Relaxed structures from a DFT study of H on Si's site in RuSi (P213)

They can include metastable forms and reference structures, such as a clean host or a free molecule. Learned potentials proposed many of the starting structures, and made any amorphous part.

A periodic cell (HRu36Si35, charge -1), relaxed in HSE06:
72
Lattice="0 -4.7051 -9.4102 -9.4102 0 4.7051 -4.7051 9.4102 0" pbc="T T T"
Ru -5.299 2.882 -7.615
Si -2.768 -2.778 -7.469
Si -5.128 0.399 -6.659
Si -5.048 5.157 -6.699
Si -5.131 -4.322 -6.641
Ru -7.632 -0.594 -6.489
Ru -2.941 -0.586 -6.484
Ru -7.637 4.104 -6.469
Ru -1.789 -2.952 -5.29
Ru -6.488 -2.936 -5.303
Ru -6.494 1.729 -5.268
Ru -11.197 1.757 -5.294
Si -4.32 -1.942 -5.109
Si -9.017 2.75 -5.122
Si -4.312 2.746 -5.127
Si -8.946 -1.991 -5.033
Si -6.697 -0.503 -4.267
Si -11.354 -0.436 -4.308
Si -1.931 -0.433 -4.316
Si -6.64 4.284 -4.308
Ru -8.906 -4.202 -4.193
Si -11.409 4.348 -4.238
Ru -8.852 0.561 -4.144
Ru -4.131 0.554 -4.125
Ru -8.845 5.275 -4.131
Ru -4.136 5.27 -4.143
Ru -10.01 -1.792 -2.922
Ru -5.292 -1.823 -2.886
Ru -9.999 2.911 -2.942
Ru -5.29 2.91 -2.934
Ru -5.288 7.614 -2.946
Si -12.186 1.929 -2.771
Si -7.476 1.919 -2.768
Si -2.763 1.93 -2.777
Si -7.471 6.616 -2.768
H -6.994 -2.217 -2.162
Si -9.811 0.387 -1.951
Si -9.894 5.103 -1.962
Si -5.127 5.103 -1.959
Si -5.127 0.392 -1.949
Ru -7.605 -0.565 -1.789
Ru -2.932 -0.601 -1.775
Ru -12.343 4.089 -1.769
Ru -7.65 4.116 -1.792
Ru -2.937 4.122 -1.797
Ru -11.19 1.747 -0.581
Ru -6.478 1.78 -0.573
Ru -1.804 1.777 -0.594
Ru -6.483 6.462 -0.586
Si -8.994 -1.977 -0.481
Ru -11.189 6.477 -0.55
Si -9.008 2.753 -0.417
Si -4.292 2.754 -0.411
Si -8.992 7.438 -0.412
Si -4.307 7.483 -0.405
Si -6.663 -0.439 0.403
Si -11.351 4.292 0.397
Si -6.646 4.278 0.404
Si -6.617 8.993 0.4
Ru -8.836 0.564 0.563
Ru -4.131 0.553 0.58
Ru -8.829 5.261 0.571
Ru -4.128 5.263 0.557
Ru -9.993 2.91 1.768
Ru -5.279 2.908 1.775
Ru -9.977 7.609 1.781
Si -7.476 1.927 1.938
Si -12.186 6.643 1.925
Si -7.474 6.624 1.951
Si -9.81 0.389 2.777
Si -9.823 5.087 2.765
Ru -12.322 8.813 2.907

A periodic cell (HRu36Si35, charge -2, net moment 1 μB), relaxed in DD-RSH-CAM:
72
Lattice="0 -4.7051 -9.4102 -9.4102 0 4.7051 -4.7051 9.4102 0" pbc="T T T"
Ru -5.291 2.874 -7.608
Si -2.767 -2.774 -7.469
Si -5.13 0.396 -6.65
Si -5.039 5.158 -6.694
Si -5.128 -4.318 -6.641
Ru -7.629 -0.586 -6.488
Ru -2.934 -0.577 -6.484
Ru -7.626 4.115 -6.477
Ru -6.482 -2.93 -5.296
Ru -1.786 -2.949 -5.284
Ru -6.501 1.739 -5.256
Ru -11.198 1.763 -5.287
Si -4.311 -1.945 -5.103
Si -4.309 2.746 -5.128
Si -9.015 2.755 -5.118
Si -8.945 -1.993 -5.03
Si -6.69 -0.496 -4.266
Si -11.351 -0.433 -4.305
Si -1.932 -0.43 -4.305
Si -6.642 4.28 -4.308
Ru -8.904 -4.204 -4.194
Si -11.403 4.357 -4.236
Ru -8.856 0.556 -4.146
Ru -4.133 0.554 -4.131
Ru -8.844 5.266 -4.138
Ru -4.139 5.261 -4.144
Ru -10.01 -1.791 -2.915
Ru -5.275 -1.817 -2.89
Ru -9.993 2.906 -2.935
Ru -5.283 2.903 -2.926
Ru -5.276 7.605 -2.94
Si -12.182 1.932 -2.769
Si -7.479 1.923 -2.767
Si -2.764 1.933 -2.773
Si -7.474 6.631 -2.769
H -6.944 -2.183 -2.154
Si -9.889 5.11 -1.966
Si -5.124 5.103 -1.952
Si -9.811 0.385 -1.944
Si -5.123 0.387 -1.943
Ru -7.606 -0.554 -1.783
Ru -2.912 -0.587 -1.778
Ru -12.331 4.096 -1.771
Ru -7.64 4.126 -1.792
Ru -2.93 4.13 -1.795
Ru -11.19 1.753 -0.573
Ru -6.48 1.785 -0.568
Ru -1.804 1.782 -0.584
Ru -6.484 6.47 -0.578
Si -8.986 -1.98 -0.479
Ru -11.187 6.479 -0.547
Si -9.008 2.756 -0.415
Si -4.288 2.753 -0.412
Si -8.995 7.446 -0.412
Si -4.302 7.486 -0.4
Si -6.655 -0.432 0.406
Si -11.349 4.29 0.397
Si -6.644 4.281 0.402
Si -6.615 8.996 0.407
Ru -8.839 0.564 0.564
Ru -4.132 0.552 0.574
Ru -8.832 5.258 0.564
Ru -4.131 5.262 0.559
Ru -9.99 2.908 1.776
Ru -5.272 2.906 1.778
Ru -9.971 7.608 1.788
Si -7.474 1.931 1.938
Si -12.18 6.643 1.924
Si -7.478 6.627 1.953
Si -9.811 0.388 2.783
Si -9.822 5.09 2.767
Ru -12.316 8.822 2.903

A periodic cell (HRu36Si35, charge -3), relaxed in DD-RSH-CAM:
72
Lattice="0 -4.7051 -9.4102 -9.4102 0 4.7051 -4.7051 9.4102 0" pbc="T T T"
Ru -5.295 2.866 -7.611
Si -2.774 -2.775 -7.473
Si -5.039 5.154 -6.696
Si -5.13 -4.321 -6.644
Si -5.136 0.389 -6.648
Ru -7.639 -0.589 -6.49
Ru -2.939 -0.582 -6.484
Ru -7.629 4.113 -6.485
Ru -1.788 -2.952 -5.287
Ru -6.485 -2.936 -5.3
Ru -6.508 1.736 -5.254
Ru -11.201 1.761 -5.287
Si -4.315 -1.953 -5.101
Si -4.314 2.742 -5.131
Si -9.023 2.754 -5.116
Si -8.948 -2.002 -5.031
Si -6.694 -0.502 -4.271
Si -11.355 -0.434 -4.307
Si -1.939 -0.433 -4.302
Si -6.65 4.276 -4.312
Ru -8.909 -4.207 -4.198
Si -11.406 4.361 -4.238
Ru -8.861 0.55 -4.145
Ru -4.135 0.556 -4.134
Ru -8.845 5.256 -4.146
Ru -4.143 5.253 -4.142
Ru -10.017 -1.793 -2.918
Ru -5.255 -1.799 -2.91
Ru -9.998 2.901 -2.934
Ru -5.288 2.9 -2.928
Ru -5.276 7.597 -2.944
Si -12.184 1.927 -2.769
Si -7.485 1.922 -2.769
Si -2.771 1.933 -2.773
Si -7.481 6.638 -2.773
H -6.887 -2.175 -2.185
Si -9.899 5.117 -1.98
Si -5.128 5.098 -1.952
Si -9.817 0.377 -1.941
Si -5.125 0.378 -1.944
Ru -7.619 -0.558 -1.777
Ru -2.906 -0.584 -1.774
Ru -12.332 4.092 -1.776
Ru -7.647 4.127 -1.796
Ru -2.936 4.128 -1.792
Ru -11.192 1.75 -0.573
Ru -6.487 1.781 -0.572
Ru -1.807 1.781 -0.585
Ru -6.489 6.469 -0.579
Si -8.985 -1.991 -0.483
Ru -11.194 6.47 -0.548
Si -4.294 2.746 -0.414
Si -9.014 2.755 -0.415
Si -9.013 7.446 -0.42
Si -4.304 7.483 -0.401
Si -6.657 -0.433 0.4
Si -11.356 4.286 0.391
Si -6.654 4.278 0.396
Si -6.62 8.997 0.409
Ru -8.842 0.563 0.567
Ru -4.136 0.551 0.569
Ru -8.839 5.255 0.563
Ru -4.137 5.258 0.56
Ru -9.997 2.908 1.776
Ru -5.28 2.906 1.771
Ru -9.974 7.608 1.788
Si -7.477 1.93 1.937
Si -12.175 6.638 1.92
Si -7.485 6.624 1.953
Si -9.815 0.382 2.783
Si -9.828 5.086 2.766
Ru -12.321 8.816 2.9

A periodic cell (HRu36Si35, charge -1), relaxed in DD-RSH-CAM:
72
Lattice="0 -4.7051 -9.4102 -9.4102 0 4.7051 -4.7051 9.4102 0" pbc="T T T"
Ru -5.295 2.874 -7.611
Si -2.769 -2.778 -7.469
Si -5.131 0.399 -6.658
Si -5.05 5.155 -6.696
Si -5.13 -4.321 -6.641
Ru -7.627 -0.587 -6.493
Ru -2.935 -0.576 -6.491
Ru -7.629 4.108 -6.471
Ru -1.793 -2.951 -5.284
Ru -6.488 -2.934 -5.3
Ru -6.502 1.733 -5.263
Ru -11.201 1.759 -5.291
Si -4.317 -1.938 -5.109
Si -4.312 2.745 -5.13
Si -9.016 2.753 -5.123
Si -8.947 -1.988 -5.035
Si -6.691 -0.502 -4.266
Si -11.354 -0.438 -4.306
Si -1.933 -0.435 -4.313
Si -6.641 4.28 -4.306
Ru -8.909 -4.209 -4.196
Ru -8.857 0.557 -4.151
Si -11.41 4.346 -4.237
Ru -4.135 0.549 -4.133
Ru -8.85 5.269 -4.134
Ru -4.146 5.262 -4.146
Ru -10.01 -1.796 -2.916
Ru -5.283 -1.824 -2.884
Ru -9.999 2.909 -2.94
Ru -5.287 2.901 -2.928
Ru -5.284 7.608 -2.941
Si -12.19 1.93 -2.773
Si -7.478 1.915 -2.772
Si -2.765 1.929 -2.779
Si -7.475 6.617 -2.769
H -6.958 -2.197 -2.139
Si -9.813 0.387 -1.951
Si -9.895 5.108 -1.962
Si -5.131 5.101 -1.957
Si -5.126 0.391 -1.947
Ru -7.6 -0.56 -1.795
Ru -2.923 -0.595 -1.782
Ru -12.339 4.094 -1.769
Ru -7.643 4.118 -1.794
Ru -2.933 4.127 -1.8
Ru -11.196 1.751 -0.579
Ru -6.481 1.782 -0.569
Ru -1.808 1.778 -0.589
Ru -6.49 6.466 -0.582
Si -8.99 -1.977 -0.482
Ru -11.192 6.478 -0.539
Si -9.009 2.754 -0.42
Si -4.291 2.756 -0.415
Si -8.997 7.443 -0.416
Si -4.309 7.483 -0.409
Si -6.661 -0.44 0.406
Si -11.354 4.29 0.401
Si -6.644 4.278 0.404
Si -6.617 8.988 0.401
Ru -4.134 0.55 0.576
Ru -8.842 0.558 0.555
Ru -8.835 5.255 0.56
Ru -4.133 5.26 0.551
Ru -9.991 2.905 1.771
Ru -5.274 2.901 1.778
Ru -9.973 7.606 1.788
Si -7.478 1.925 1.936
Si -12.189 6.641 1.923
Si -7.479 6.622 1.949
Si -9.814 0.389 2.775
Si -9.824 5.092 2.761
Ru -12.32 8.822 2.902
